Relaxed structures: ZrTiS4

Biaxial strain was applied to ZrTiS4 in the (0001) plane. Positive strain is tensile. The atoms and the rest of the lattice relaxed, so that the only stress is the imposed one.

ZrTiS4 (P-3m1), -2.4% biaxial strain in the (0001) plane, relaxed in PBE+D3(BJ) (VASP):
{"group": "P-3m1", "cell": {"a": 3.425, "c": 11.309}, "sites": [["S", "2d", "1/3", "2/3", 0.3623], ["S", "2d", "1/3", "2/3", 0.8761], ["Ti", "1a", 0, 0, 0], ["Zr", "1b", 0, 0, 0.5]]}

ZrTiS4 (P-3m1), -1.2% biaxial strain in the (0001) plane, relaxed in PBE+D3(BJ) (VASP):
{"group": "P-3m1", "cell": {"a": 3.467, "c": 11.27}, "sites": [["S", "2d", "1/3", "2/3", 0.3635], ["S", "2d", "1/3", "2/3", 0.8773], ["Ti", "1a", 0, 0, 0], ["Zr", "1b", 0, 0, 0.5]]}

ZrTiS4 (P-3m1), +1.2% biaxial strain in the (0001) plane, relaxed in PBE+D3(BJ) (VASP):
{"group": "P-3m1", "cell": {"a": 3.551, "c": 11.173}, "sites": [["S", "2d", "1/3", "2/3", 0.3657], ["S", "2d", "1/3", "2/3", 0.8794], ["Ti", "1a", 0, 0, 0], ["Zr", "1b", 0, 0, 0.5]]}

ZrTiS4 (P-3m1), +2.4% biaxial strain in the (0001) plane, relaxed in PBE+D3(BJ) (VASP):
{"group": "P-3m1", "cell": {"a": 3.593, "c": 11.117}, "sites": [["S", "2d", "1/3", "2/3", 0.3668], ["S", "2d", "1/3", "2/3", 0.8805], ["Ti", "1a", 0, 0, 0], ["Zr", "1b", 0, 0, 0.5]]}

ZrTiS4 (P-3m1), +2.4% biaxial strain in the (0001) plane, other dimensions held, relaxed in PBE+D3(BJ) (VASP):
{"group": "P-3m1", "cell": {"a": 3.593, "c": 11.223}, "sites": [["S", "2d", "1/3", "2/3", 0.3679], ["S", "2d", "1/3", "2/3", 0.8814], ["Ti", "1a", 0, 0, 0], ["Zr", "1b", 0, 0, 0.5]]}
